Relaxed structures: ZnSiO3

The crystal structure of ZnSiO3 was changed from Imm2 to Cm or R-3. The composition was held, and the atoms and the lattice relaxed within each structure's symmetry.

ZnSiO3 (Imm2), started as Imm2, relaxed in PBEsol+U (VASP):
{"group": "Imm2", "cell": {"a": 2.748, "b": 10.669, "c": 5.788}, "sites": [["O", "2b", 0, 0.5, 0.0361], ["O", "2b", 0, 0.5, 0.6425], ["O", "4d", 0, 0.1097, 0.8415], ["O", "4d", 0, 0.17, 0.3382], ["Si", "2a", 0, 0, 0.3411], ["Si", "2b", 0, 0.5, 0.3385], ["Zn", "4d", 0, 0.2553, 0.6412]]}

ZnSiO3 (R-3), relaxed in PBEsol+U (VASP):
{"group": "R-3", "cell": {"a": 4.708, "c": 13.395}, "sites": [["O", "18f", 0.0113, 0.3762, 0.4257], ["Si", "6c", 0, 0, 0.1589], ["Zn", "6c", 0, 0, 0.3652]]}
